Relaxed structures: MgSe

In MgSe, a fraction x of the Mg atoms was replaced by Ca. Every composition used one cell of 8 atoms with 4 of these sites, and the atoms and the lattice relaxed.

CaMg3Se4 (Pm-3m), relaxed in PBEsol (VASP):
{"group": "Pm-3m", "cell": {"a": 5.577}, "sites": [["Ca", "1a", 0, 0, 0], ["Mg", "3c", 0, 0.5, 0.5], ["Se", "1b", 0.5, 0.5, 0.5], ["Se", "3d", 0, 0, 0.5]]}

CaMg3Se4 (Pm-3m), relaxed in WC (Quantum ESPRESSO):
{"group": "Pm-3m", "cell": {"a": 5.583}, "sites": [["Ca", "1a", 0, 0, 0], ["Mg", "3c", 0, 0.5, 0.5], ["Se", "1b", 0.5, 0.5, 0.5], ["Se", "3d", 0, 0, 0.5]]}

CaMg3Se4 (Pm-3m), relaxed in LDA (SIESTA):
{"group": "Pm-3m", "cell": {"a": 5.541}, "sites": [["Ca", "1a", 0, 0, 0], ["Mg", "3c", 0, 0.5, 0.5], ["Se", "1b", 0.5, 0.5, 0.5], ["Se", "3d", 0, 0, 0.5]]}

CaMgSe2 (P4/mmm), relaxed in WC (Quantum ESPRESSO):
{"group": "P4/mmm", "cell": {"a": 4.023, "c": 5.697}, "sites": [["Ca", "1a", 0, 0, 0], ["Mg", "1d", 0.5, 0.5, 0.5], ["Se", "1b", 0, 0, 0.5], ["Se", "1c", 0.5, 0.5, 0]]}

CaMgSe2 (P4/mmm), relaxed in LDA (SIESTA):
{"group": "P4/mmm", "cell": {"a": 3.986, "c": 5.639}, "sites": [["Ca", "1a", 0, 0, 0], ["Mg", "1d", 0.5, 0.5, 0.5], ["Se", "1b", 0, 0, 0.5], ["Se", "1c", 0.5, 0.5, 0]]}

Ca3MgSe4 (Pm-3m), relaxed in PBEsol (VASP):
{"group": "Pm-3m", "cell": {"a": 5.788}, "sites": [["Ca", "3d", 0, 0, 0.5], ["Mg", "1b", 0.5, 0.5, 0.5], ["Se", "1a", 0, 0, 0], ["Se", "3c", 0, 0.5, 0.5]]}

Ca3MgSe4 (Pm-3m), relaxed in WC (Quantum ESPRESSO):
{"group": "Pm-3m", "cell": {"a": 5.787}, "sites": [["Ca", "3d", 0, 0, 0.5], ["Mg", "1b", 0.5, 0.5, 0.5], ["Se", "1a", 0, 0, 0], ["Se", "3c", 0, 0.5, 0.5]]}

Ca3MgSe4 (Pm-3m), relaxed in LDA (SIESTA):
{"group": "Pm-3m", "cell": {"a": 5.725}, "sites": [["Ca", "3d", 0, 0, 0.5], ["Mg", "1b", 0.5, 0.5, 0.5], ["Se", "1a", 0, 0, 0], ["Se", "3c", 0, 0.5, 0.5]]}

CaSe (Fm-3m), relaxed in WC (Quantum ESPRESSO):
{"group": "Fm-3m", "cell": {"a": 5.872}, "sites": [["Ca", "4a", 0, 0, 0], ["Se", "4b", 0, 0, 0.5]]}
